Relaxed structures: Ga5BAs6

One point defect at a time was put into Ga5BAs6: As vacancy (site 4 of 6); Li interstitial. The perfect cell has 48 atoms. Its lattice was held, and the atoms relaxed.

A neutral As vacancy (site 4 of 6) in Ga5BAs6 (P3m1), 48-atom cell, spin-polarized, relaxed in PBEsol (GPAW):
{"group": "P3m1", "cell": {"a": 7.853, "c": 19.3}, "sites": [["As", "1a", 0, 0, 0.8814], ["As", "1b", "1/3", "2/3", 0.2231], ["As", "1b", "1/3", "2/3", 0.7032], ["As", "1c", "2/3", "1/3", 0.0354], ["As", "1c", "2/3", "1/3", 0.5389], ["As", "3d", 0.0058, 0.5029, 0.8783], ["As", "3d", 0.1657, 0.3315, 0.0556], ["As", "3d", 0.1661, 0.3322, 0.5334], ["As", "3d", 0.3314, 0.1657, 0.7083], ["As", "3d", 0.3566, 0.1783, 0.2223], ["As", "3d", 0.5014, 0.0027, 0.3651], ["B", "1b", "1/3", "2/3", 0.3278], ["B", "3d", 0.5015, 0.2508, 0.318], ["Ga", "1a", 0, 0, 0.0085], ["Ga", "1a", 0, 0, 0.487], ["Ga", "1b", "1/3", "2/3", 0.8293], ["Ga", "1c", "2/3", "1/3", 0.1582], ["Ga", "1c", "2/3", "1/3", 0.6657], ["Ga", "3d", 0.0111, 0.5056, 0.0055], ["Ga", "3d", 0.1648, 0.3296, 0.1844], ["Ga", "3d", 0.1654, 0.3309, 0.6613], ["Ga", "3d", 0.3329, 0.1664, 0.836], ["Ga", "3d", 0.5022, 0.0045, 0.4918]]}

A neutral Li interstitial in Ga5BAs6 (P3m1), 48-atom cell, spin-polarized, relaxed in PBEsol (GPAW):
{"group": "P3", "cell": {"a": 7.853, "c": 19.3}, "sites": [["As", "1a", 0, 0, 0.0538], ["As", "1a", 0, 0, 0.5283], ["As", "1b", "1/3", "2/3", 0.363], ["As", "1b", "1/3", "2/3", 0.8764], ["As", "1c", "2/3", "1/3", 0.2227], ["As", "1c", "2/3", "1/3", 0.7079], ["As", "3d", 0.0013, 0.5041, 0.0497], ["As", "3d", 0.1603, 0.3298, 0.7059], ["As", "3d", 0.1635, 0.3399, 0.2247], ["As", "3d", 0.332, 0.1664, 0.8793], ["As", "3d", 0.3675, 0.1553, 0.3615], ["As", "3d", 0.4865, 0.4859, 0.5362], ["B", "1c", "2/3", "1/3", 0.3299], ["B", "3d", 0.1295, 0.3873, 0.3266], ["Ga", "1a", 0, 0, 0.1809], ["Ga", "1a", 0, 0, 0.6565], ["Ga", "1b", "1/3", "2/3", 0.0034], ["Ga", "1b", "1/3", "2/3", 0.4922], ["Ga", "1c", "2/3", "1/3", 0.8351], ["Ga", "3d", 0.0004, 0.5056, 0.6629], ["Ga", "3d", 0.1646, 0.3313, 0.8329], ["Ga", "3d", 0.3323, 0.1632, 0.0062], ["Ga", "3d", 0.3402, 0.1542, 0.4883], ["Ga", "3d", 0.496, 0.4943, 0.1764], ["Li", "1a", 0, 0, 0.3276]]}
